Relaxed structures: GeBi2Sb2Te7

In GeBi2Sb2Te7, one Te atom in 21 (site 5 of 7) was replaced by S or Br. All runs used one cell of 36 atoms, in which the atoms and the lattice relaxed.

GeBi2Sb2Te7 (P3m1), relaxed in rev-vdW-DF2 (VASP):
{"group": "P3m1", "cell": {"a": 4.35, "c": 23.656}, "sites": [["Bi", "1b", "1/3", "2/3", 0.6567], ["Bi", "1c", "2/3", "1/3", 0.0855], ["Ge", "1a", 0, 0, 0.4976], ["Sb", "1b", "1/3", "2/3", 0.9148], ["Sb", "1c", "2/3", "1/3", 0.3435], ["Te", "1a", 0, 0, 0.2716], ["Te", "1a", 0, 0, 0.7322], ["Te", "1a", 0, 0, 0.998], ["Te", "1b", "1/3", "2/3", 0.1612], ["Te", "1b", "1/3", "2/3", 0.4277], ["Te", "1c", "2/3", "1/3", 0.5683], ["Te", "1c", "2/3", "1/3", 0.8428]]}

S substituting for Te (site 5 of 7) in GeBi2Sb2Te7 (P3m1), 1 in 21, relaxed in rev-vdW-DF2 (VASP):
{"group": "P31m", "cell": {"a": 7.501, "c": 23.628}, "sites": [["Bi", "1a", 0, 0, 0.9145], ["Bi", "2b", "1/3", "2/3", 0.9144], ["Bi", "3c", 0, 0.3327, 0.3469], ["Ge", "3c", 0, 0.6999, 0.4975], ["S", "1a", 0, 0, 0.4372], ["Sb", "1a", 0, 0, 0.652], ["Sb", "2b", "1/3", "2/3", 0.6552], ["Sb", "3c", 0, 0.3337, 0.0862], ["Te", "1a", 0, 0, 0.1589], ["Te", "2b", "1/3", "2/3", 0.1587], ["Te", "2b", "1/3", "2/3", 0.4316], ["Te", "3c", 0, 0.3329, 0.8383], ["Te", "3c", 0, 0.3375, 0.5698], ["Te", "3c", 0, 0.6588, 0.2711], ["Te", "3c", 0, 0.6664, 0.0027], ["Te", "3c", 0, 0.6672, 0.7268]]}

Br substituting for Te (site 5 of 7) in GeBi2Sb2Te7 (P3m1), 1 in 21, relaxed in rev-vdW-DF2 (VASP):
{"group": "P31m", "cell": {"a": 7.593, "c": 23.438}, "sites": [["Bi", "1a", 0, 0, 0.9135], ["Bi", "2b", "1/3", "2/3", 0.9139], ["Bi", "3c", 0, 0.3396, 0.3438], ["Br", "1a", 0, 0, 0.4282], ["Ge", "3c", 0, 0.6515, 0.506], ["Sb", "1a", 0, 0, 0.6605], ["Sb", "2b", "1/3", "2/3", 0.6562], ["Sb", "3c", 0, 0.3341, 0.0841], ["Te", "1a", 0, 0, 0.1551], ["Te", "2b", "1/3", "2/3", 0.1556], ["Te", "2b", "1/3", "2/3", 0.4317], ["Te", "3c", 0, 0.3337, 0.5716], ["Te", "3c", 0, 0.3338, 0.8384], ["Te", "3c", 0, 0.6642, 0.2693], ["Te", "3c", 0, 0.6659, 0.7284], ["Te", "3c", 0, 0.6671, 0.001]]}
